Relaxed structures: PtMoO4

One point defect at a time was put into PtMoO4: O vacancy (next to 1 Mo and 2 Pt); Mo vacancy; Mo-on-Pt antisite. The perfect cell has 24 atoms. Its lattice was held, and the atoms relaxed.

PtMoO4 (Cmmm), relaxed in PBEsol (Quantum ESPRESSO):
{"group": "Cmmm", "cell": {"a": 6.535, "b": 6.723, "c": 3.012}, "sites": [["Mo", "2a", 0, 0, 0], ["O", "4g", 0.207, 0.5, 0], ["O", "4j", 0, 0.1973, 0.5], ["Pt", "2c", 0, 0.5, 0.5]]}

A neutral O vacancy (next to 1 Mo and 2 Pt) in PtMoO4 (Cmmm), 24-atom cell, relaxed in PBEsol (Quantum ESPRESSO):
{"group": "Imm2", "cell": {"a": 6.723, "b": 12.049, "c": 6.535}, "sites": [["Mo", "2a", 0, 0, 0.995], ["Mo", "2b", 0, 0.5, 0.0271], ["Mo", "4d", 0, 0.2405, 0.0016], ["O", "2a", 0, 0, 0.2914], ["O", "2a", 0, 0, 0.7042], ["O", "2b", 0, 0.5, 0.3039], ["O", "4d", 0, 0.239, 0.2788], ["O", "4d", 0, 0.2487, 0.7016], ["O", "8e", 0.1887, 0.3765, 0.9933], ["O", "8e", 0.2051, 0.1208, 0.0009], ["Pt", "4d", 0, 0.1242, 0.4956], ["Pt", "4d", 0, 0.3827, 0.5195]]}

A neutral Mo vacancy in PtMoO4 (Cmmm), 24-atom cell, relaxed in PBEsol (Quantum ESPRESSO):
{"group": "Immm", "cell": {"a": 6.535, "b": 6.723, "c": 12.049}, "sites": [["Mo", "2c", 0, 0, 0.5], ["Mo", "4i", 0, 0, 0.236], ["O", "4e", 0.1955, 0.5, 0.5], ["O", "4f", 0.2013, 0.5, 0], ["O", "8l", 0, 0.19, 0.3757], ["O", "8l", 0, 0.2052, 0.1395], ["O", "8m", 0.203, 0.5, 0.2505], ["Pt", "4j", 0, 0.5, 0.1271], ["Pt", "4j", 0, 0.5, 0.3788]]}

A neutral Mo-on-Pt antisite in PtMoO4 (Cmmm), 24-atom cell, relaxed in PBEsol (Quantum ESPRESSO):
{"group": "Immm", "cell": {"a": 6.535, "b": 6.723, "c": 12.049}, "sites": [["Mo", "2d", 0, 0.5, 0], ["Mo", "4i", 0, 0, 0.1246], ["Mo", "4i", 0, 0, 0.3694], ["O", "4g", 0, 0.2095, 0], ["O", "4h", 0, 0.1884, 0.5], ["O", "8l", 0, 0.1993, 0.2502], ["O", "8m", 0.2047, 0.5, 0.1191], ["O", "8m", 0.2092, 0.5, 0.3785], ["Pt", "2b", 0, 0.5, 0.5], ["Pt", "4j", 0, 0.5, 0.2505]]}
